Computed properties of La4Al3Cd (C2/m)

La4Al3Cd was modelled from LaAl (Cmcm) by replacing 25% of the Al by Ga in an ordered pattern, then replacing Ga by Cd.

Method
The geometry is from r2SCAN (our DFT code, 500 eV cutoff) under symmetry constraints. Single-point runs followed with OFR2 (VASP). Values from PBEsol (our DFT code) and the machine-learned potential PET-OMAD-S follow a separate relaxation.

Computing times, on virtual CPUs of a shared AMD EPYC server
Method | k-points | One run
r2SCAN (our DFT code) | 6×6×6 | 1.8 min on 1 CPU
PBEsol (our DFT code) | 6×6×6 | 66 s on 1 CPU
OFR2 (VASP) | 6×6×6 | not given
PET-OMAD-S | n/a | under 1 s on 1 CPU
One run is the wall time to compute the 8-atom cell from scratch, at fixed geometry with those k-points, plus any analysis of its bands, orbitals and charges, which differs between methods.

OFR2 is an orbital-free form of r2SCAN, made for metals, which takes the density's Laplacian in place of the kinetic energy density. The density of states is a broadened average over interpolated bands, and can be 20% or more from the value at the Fermi level itself.

Structure
data_La4Al3Cd
_symmetry_space_group_name_H-M 'C2/m'
_symmetry_Int_Tables_number 12
_cell_length_a 7.923
_cell_length_b 9.458
_cell_length_c 5.801
_cell_angle_alpha 90
_cell_angle_beta 90.17
_cell_angle_gamma 90
loop_
_atom_site_label
_atom_site_fract_x
_atom_site_fract_y
_atom_site_fract_z
Cd1 0 0 0
Al1 0 0 0.5
Al2 0.6993 0 0.2505
La1 0.3432 0.1751 0.2548

Stability
At 0 K, PBEsol finds no imaginary vibration at the zone centre.

Properties
Property | r2SCAN | PBEsol | PET-OMAD-S | OFR2
Formation energy (eV/atom) | −0.440 | −0.382 | −0.428 | n/a
Volume per atom (Å³) | 27.17 | 25.99 | 25.84 | n/a
Bulk modulus (GPa) | 53 | 56 | 54 | n/a
Density of states at E_F (states/eV per atom) | 0.54 | 0.62 | n/a | 0.61
Shear modulus (GPa) | 32 | 32 | 34 | n/a
Debye temperature from elasticity (K) | 261 | 257 | 264 | n/a
Highest phonon at Γ (cm⁻¹) | n/a | 296 | 291 | n/a

It has no band gap in r2SCAN, and the states at the Fermi level are mainly La d and Al p.